Relaxed structures: CdTe

The outermost plane of Te on both faces of a (110) film of CdTe was replaced by S or Se. The film has 8 atoms in its cell. They relaxed, at the in-plane lattice that an earlier step gave it.

A (110) film of CdTe, about 9 Å thick, relaxed in PBE (VASP):
8
Lattice="6.5954 0 0 0 4.6636 0 0 0 20.021" pbc="T T F"
Te 1.668 0 6.241
Cd 2.975 2.332 7.104
Cd 0.161 0 8.636
Te 5.089 2.332 8.951
Te 1.792 0 11.07
Cd 3.458 2.332 11.385
Cd 6.273 0 12.917
Te 4.966 2.332 13.78

A (110) film of CdTe, about 9 Å thick, with S for the outermost Te, relaxed in PBE (VASP):
8
Lattice="6.5954 0 0 0 4.6636 0 0 0 20.4678" pbc="T T F"
S 1.798 0 6.936
Cd 2.801 2.332 7.433
Cd 0.194 0 8.902
Te 5.101 2.332 9.091
Te 1.803 0 11.377
Cd 3.491 2.332 11.566
Cd 6.099 0 13.035
S 5.095 2.332 13.532

A (110) film of CdTe, about 9 Å thick, with Se for the outermost Te, relaxed in PBE (VASP):
8
Lattice="6.5954 0 0 0 4.6636 0 0 0 20.4678" pbc="T T F"
Se 1.735 0 6.732
Cd 2.87 2.332 7.388
Cd 0.188 0 8.892
Te 5.1 2.332 9.122
Te 1.802 0 11.345
Cd 3.486 2.332 11.576
Cd 6.168 0 13.08
Se 5.033 2.332 13.736
